Relaxed structures: YSc3AlInN6

A uniaxial stress strained YSc3AlInN6 along [100]. Positive strain is tensile. Indices refer to the conventional cell of the ordered crystal (Pmm2). The atoms and the rest of the lattice relaxed, so that the only stress is the imposed one.

YSc3AlInN6 (Pmm2), -1.6% uniaxial strain along [100], relaxed in PBEsol (VASP):
{"group": "Pmm2", "cell": {"a": 3.143, "b": 4.597, "c": 9.548}, "sites": [["Al", "1d", 0.5, 0.5, 0.8274], ["In", "1a", 0, 0, 0.3369], ["N", "1b", 0, 0.5, 0.336], ["N", "1b", 0, 0.5, 0.6771], ["N", "1b", 0, 0.5, 0.9886], ["N", "1c", 0.5, 0, 0.1687], ["N", "1c", 0.5, 0, 0.5094], ["N", "1c", 0.5, 0, 0.821], ["Sc", "1a", 0, 0, 0.6666], ["Sc", "1d", 0.5, 0.5, 0.1688], ["Sc", "1d", 0.5, 0.5, 0.5064], ["Y", "1a", 0, 0, 0.9931]]}

YSc3AlInN6 (Pmm2), -0.8% uniaxial strain along [100], relaxed in PBEsol (VASP):
{"group": "Pmm2", "cell": {"a": 3.168, "b": 4.587, "c": 9.536}, "sites": [["Al", "1d", 0.5, 0.5, 0.8273], ["In", "1a", 0, 0, 0.3367], ["N", "1b", 0, 0.5, 0.3361], ["N", "1b", 0, 0.5, 0.6769], ["N", "1b", 0, 0.5, 0.9892], ["N", "1c", 0.5, 0, 0.1685], ["N", "1c", 0.5, 0, 0.5096], ["N", "1c", 0.5, 0, 0.8211], ["Sc", "1a", 0, 0, 0.6665], ["Sc", "1d", 0.5, 0.5, 0.1686], ["Sc", "1d", 0.5, 0.5, 0.5062], ["Y", "1a", 0, 0, 0.9932]]}

YSc3AlInN6 (Pmm2), +0.8% uniaxial strain along [100], relaxed in PBEsol (VASP):
{"group": "Pmm2", "cell": {"a": 3.219, "b": 4.565, "c": 9.517}, "sites": [["Al", "1d", 0.5, 0.5, 0.8269], ["In", "1a", 0, 0, 0.3363], ["N", "1b", 0, 0.5, 0.3364], ["N", "1b", 0, 0.5, 0.6768], ["N", "1b", 0, 0.5, 0.9909], ["N", "1c", 0.5, 0, 0.168], ["N", "1c", 0.5, 0, 0.5099], ["N", "1c", 0.5, 0, 0.8214], ["Sc", "1a", 0, 0, 0.6663], ["Sc", "1d", 0.5, 0.5, 0.1681], ["Sc", "1d", 0.5, 0.5, 0.5057], ["Y", "1a", 0, 0, 0.9932]]}

YSc3AlInN6 (Pmm2), +1.6% uniaxial strain along [100], relaxed in PBEsol (VASP):
{"group": "Pmm2", "cell": {"a": 3.245, "b": 4.553, "c": 9.51}, "sites": [["Al", "1d", 0.5, 0.5, 0.8265], ["In", "1a", 0, 0, 0.336], ["N", "1b", 0, 0.5, 0.3368], ["N", "1b", 0, 0.5, 0.6769], ["N", "1b", 0, 0.5, 0.9922], ["N", "1c", 0.5, 0, 0.1678], ["N", "1c", 0.5, 0, 0.51], ["N", "1c", 0.5, 0, 0.8215], ["Sc", "1a", 0, 0, 0.6661], ["Sc", "1d", 0.5, 0.5, 0.1677], ["Sc", "1d", 0.5, 0.5, 0.5053], ["Y", "1a", 0, 0, 0.9931]]}

YSc3AlInN6 (Pmm2), +1.6% uniaxial strain along [100], other dimensions held, relaxed in PBEsol (VASP):
{"group": "Pmm2", "cell": {"a": 3.245, "b": 4.576, "c": 9.526}, "sites": [["Al", "1d", 0.5, 0.5, 0.8267], ["In", "1a", 0, 0, 0.336], ["N", "1b", 0, 0.5, 0.3367], ["N", "1b", 0, 0.5, 0.6768], ["N", "1b", 0, 0.5, 0.9918], ["N", "1c", 0.5, 0, 0.1679], ["N", "1c", 0.5, 0, 0.5099], ["N", "1c", 0.5, 0, 0.8215], ["Sc", "1a", 0, 0, 0.6662], ["Sc", "1d", 0.5, 0.5, 0.1679], ["Sc", "1d", 0.5, 0.5, 0.5054], ["Y", "1a", 0, 0, 0.9932]]}
